Relaxed structures: ScRhPtPd

In ScRhPtPd, every Sc atom was replaced by Y or Zr. Each began in the structure of ScRhPtPd, and the atoms and the lattice relaxed within its symmetry.

ScRhPtPd (Pmmm), relaxed in PBEsol (our DFT code):
{"group": "Pmmm", "cell": {"a": 3.899, "b": 3.901, "c": 3.962}, "sites": [["Pd", "1g", 0, 0.5, 0.5], ["Pt", "1d", 0.5, 0, 0.5], ["Rh", "1f", 0.5, 0.5, 0], ["Sc", "1a", 0, 0, 0]]}

ScRhPtPd (Pmmm), relaxed in LDA (VASP):
{"group": "Pmmm", "cell": {"a": 3.87, "b": 3.873, "c": 3.935}, "sites": [["Pd", "1g", 0, 0.5, 0.5], ["Pt", "1d", 0.5, 0, 0.5], ["Rh", "1f", 0.5, 0.5, 0], ["Sc", "1a", 0, 0, 0]]}

ScRhPtPd (Pmmm), relaxed in r2SCAN+SOC (our DFT code):
{"group": "Pmmm", "cell": {"a": 3.921, "b": 3.926, "c": 3.993}, "sites": [["Pd", "1d", 0.5, 0, 0.5], ["Pt", "1g", 0, 0.5, 0.5], ["Rh", "1f", 0.5, 0.5, 0], ["Sc", "1a", 0, 0, 0]]}

ScRhPtPd (Pmmm), relaxed in mBEEF (VASP):
{"group": "Pmmm", "cell": {"a": 3.904, "b": 3.907, "c": 3.977}, "sites": [["Pd", "1d", 0.5, 0, 0.5], ["Pt", "1g", 0, 0.5, 0.5], ["Rh", "1f", 0.5, 0.5, 0], ["Sc", "1a", 0, 0, 0]]}

ScRhPtPd (Pmmm), relaxed in HSE06 (our DFT code):
{"group": "Pmmm", "cell": {"a": 3.923, "b": 3.926, "c": 3.975}, "sites": [["Pd", "1g", 0, 0.5, 0.5], ["Pt", "1d", 0.5, 0, 0.5], ["Rh", "1f", 0.5, 0.5, 0], ["Sc", "1a", 0, 0, 0]]}

ScRhPtPd (Pmmm), relaxed in HSEsol+SOC (our DFT code):
{"group": "Pmmm", "cell": {"a": 3.873, "b": 3.88, "c": 3.958}, "sites": [["Pd", "1d", 0.5, 0, 0.5], ["Pt", "1g", 0, 0.5, 0.5], ["Rh", "1f", 0.5, 0.5, 0], ["Sc", "1a", 0, 0, 0]]}

ScRhPtPd (Pmmm), relaxed in optB88-vdW (CP2K):
{"group": "Pmmm", "cell": {"a": 3.96, "b": 3.965, "c": 4.015}, "sites": [["Pd", "1g", 0, 0.5, 0.5], ["Pt", "1d", 0.5, 0, 0.5], ["Rh", "1f", 0.5, 0.5, 0], ["Sc", "1a", 0, 0, 0]]}

YRhPtPd (Pmmm), relaxed in PBEsol (our DFT code):
{"group": "Pmmm", "cell": {"a": 3.996, "b": 4.038, "c": 4.069}, "sites": [["Pd", "1d", 0.5, 0, 0.5], ["Pt", "1g", 0, 0.5, 0.5], ["Rh", "1f", 0.5, 0.5, 0], ["Y", "1a", 0, 0, 0]]}

YRhPtPd (Pmmm), relaxed in LDA (VASP):
{"group": "Pmmm", "cell": {"a": 3.965, "b": 4.005, "c": 4.042}, "sites": [["Pd", "1d", 0.5, 0, 0.5], ["Pt", "1g", 0, 0.5, 0.5], ["Rh", "1f", 0.5, 0.5, 0], ["Y", "1a", 0, 0, 0]]}

YRhPtPd (Pmmm), relaxed in r2SCAN+SOC (our DFT code):
{"group": "Pmmm", "cell": {"a": 4.023, "b": 4.076, "c": 4.105}, "sites": [["Pd", "1d", 0.5, 0, 0.5], ["Pt", "1g", 0, 0.5, 0.5], ["Rh", "1f", 0.5, 0.5, 0], ["Y", "1a", 0, 0, 0]]}

YRhPtPd (Pmmm), relaxed in mBEEF (VASP):
{"group": "Pmmm", "cell": {"a": 4.017, "b": 4.053, "c": 4.077}, "sites": [["Pd", "1d", 0.5, 0, 0.5], ["Pt", "1g", 0, 0.5, 0.5], ["Rh", "1f", 0.5, 0.5, 0], ["Y", "1a", 0, 0, 0]]}

YRhPtPd (Pmmm), relaxed in HSE06 (our DFT code):
{"group": "Pmmm", "cell": {"a": 4.032, "b": 4.065, "c": 4.086}, "sites": [["Pd", "1f", 0.5, 0.5, 0], ["Pt", "1g", 0, 0.5, 0.5], ["Rh", "1d", 0.5, 0, 0.5], ["Y", "1a", 0, 0, 0]]}

YRhPtPd (Pmmm), relaxed in HSEsol+SOC (our DFT code):
{"group": "Pmmm", "cell": {"a": 3.97, "b": 4.033, "c": 4.053}, "sites": [["Pd", "1d", 0.5, 0, 0.5], ["Pt", "1g", 0, 0.5, 0.5], ["Rh", "1f", 0.5, 0.5, 0], ["Y", "1a", 0, 0, 0]]}

YRhPtPd (Pmmm), relaxed in optB88-vdW (CP2K):
{"group": "Pmmm", "cell": {"a": 4.071, "b": 4.109, "c": 4.126}, "sites": [["Pd", "1d", 0.5, 0, 0.5], ["Pt", "1g", 0, 0.5, 0.5], ["Rh", "1f", 0.5, 0.5, 0], ["Y", "1a", 0, 0, 0]]}

ZrRhPtPd (Pmmm), relaxed in r2SCAN+SOC (our DFT code):
{"group": "Pmmm", "cell": {"a": 3.937, "b": 3.952, "c": 4.049}, "sites": [["Pd", "1g", 0, 0.5, 0.5], ["Pt", "1d", 0.5, 0, 0.5], ["Rh", "1f", 0.5, 0.5, 0], ["Zr", "1a", 0, 0, 0]]}

ZrRhPtPd (Pmmm), relaxed in mBEEF (VASP):
{"group": "Pmmm", "cell": {"a": 3.912, "b": 3.929, "c": 4.017}, "sites": [["Pd", "1g", 0, 0.5, 0.5], ["Pt", "1d", 0.5, 0, 0.5], ["Rh", "1f", 0.5, 0.5, 0], ["Zr", "1a", 0, 0, 0]]}

ZrRhPtPd (Pmmm), relaxed in HSE06 (our DFT code):
{"group": "Pmmm", "cell": {"a": 3.938, "b": 3.941, "c": 4.026}, "sites": [["Pd", "1g", 0, 0.5, 0.5], ["Pt", "1d", 0.5, 0, 0.5], ["Rh", "1f", 0.5, 0.5, 0], ["Zr", "1a", 0, 0, 0]]}

ZrRhPtPd (Pmmm), relaxed in HSEsol+SOC (our DFT code):
{"group": "Pmmm", "cell": {"a": 3.899, "b": 3.906, "c": 4.001}, "sites": [["Pd", "1d", 0.5, 0, 0.5], ["Pt", "1g", 0, 0.5, 0.5], ["Rh", "1f", 0.5, 0.5, 0], ["Zr", "1a", 0, 0, 0]]}

ZrRhPtPd (Pmmm), relaxed in optB88-vdW (CP2K):
{"group": "Pmmm", "cell": {"a": 3.969, "b": 3.989, "c": 4.073}, "sites": [["Pd", "1g", 0, 0.5, 0.5], ["Pt", "1d", 0.5, 0, 0.5], ["Rh", "1f", 0.5, 0.5, 0], ["Zr", "1a", 0, 0, 0]]}

YRhPtPd (Pmmm), held on the lattice of ScRhPtPd, relaxed in r2SCAN (our DFT code):
{"group": "Pmmm", "cell": {"a": 3.925, "b": 3.934, "c": 3.987}, "sites": [["Pd", "1g", 0, 0.5, 0.5], ["Pt", "1d", 0.5, 0, 0.5], ["Rh", "1f", 0.5, 0.5, 0], ["Y", "1a", 0, 0, 0]]}

YRhPtPd (Pmmm), held on the lattice of ScRhPtPd, relaxed in PBEsol (our DFT code):
{"group": "Pmmm", "cell": {"a": 3.899, "b": 3.901, "c": 3.962}, "sites": [["Pd", "1g", 0, 0.5, 0.5], ["Pt", "1d", 0.5, 0, 0.5], ["Rh", "1f", 0.5, 0.5, 0], ["Y", "1a", 0, 0, 0]]}

YRhPtPd (Pmmm), held on the lattice of ScRhPtPd, relaxed in LDA (VASP):
{"group": "Pmmm", "cell": {"a": 3.87, "b": 3.873, "c": 3.935}, "sites": [["Pd", "1g", 0, 0.5, 0.5], ["Pt", "1d", 0.5, 0, 0.5], ["Rh", "1f", 0.5, 0.5, 0], ["Y", "1a", 0, 0, 0]]}

YRhPtPd (Pmmm), held on the lattice of ScRhPtPd, relaxed in r2SCAN+SOC (our DFT code):
{"group": "Pmmm", "cell": {"a": 3.921, "b": 3.926, "c": 3.993}, "sites": [["Pd", "1d", 0.5, 0, 0.5], ["Pt", "1g", 0, 0.5, 0.5], ["Rh", "1f", 0.5, 0.5, 0], ["Y", "1a", 0, 0, 0]]}

YRhPtPd (Pmmm), held on the lattice of ScRhPtPd, relaxed in mBEEF (VASP):
{"group": "Pmmm", "cell": {"a": 3.904, "b": 3.906, "c": 3.977}, "sites": [["Pd", "1d", 0.5, 0, 0.5], ["Pt", "1g", 0, 0.5, 0.5], ["Rh", "1f", 0.5, 0.5, 0], ["Y", "1a", 0, 0, 0]]}

YRhPtPd (Pmmm), held on the lattice of ScRhPtPd, relaxed in HSE06 (our DFT code):
{"group": "Pmmm", "cell": {"a": 3.923, "b": 3.926, "c": 3.975}, "sites": [["Pd", "1g", 0, 0.5, 0.5], ["Pt", "1d", 0.5, 0, 0.5], ["Rh", "1f", 0.5, 0.5, 0], ["Y", "1a", 0, 0, 0]]}

YRhPtPd (Pmmm), held on the lattice of ScRhPtPd, relaxed in HSEsol+SOC (our DFT code):
{"group": "Pmmm", "cell": {"a": 3.872, "b": 3.88, "c": 3.958}, "sites": [["Pd", "1d", 0.5, 0, 0.5], ["Pt", "1g", 0, 0.5, 0.5], ["Rh", "1f", 0.5, 0.5, 0], ["Y", "1a", 0, 0, 0]]}

YRhPtPd (Pmmm), held on the lattice of ScRhPtPd, relaxed in optB88-vdW (CP2K):
{"group": "Pmmm", "cell": {"a": 3.959, "b": 3.964, "c": 4.015}, "sites": [["Pd", "1g", 0, 0.5, 0.5], ["Pt", "1d", 0.5, 0, 0.5], ["Rh", "1f", 0.5, 0.5, 0], ["Y", "1a", 0, 0, 0]]}
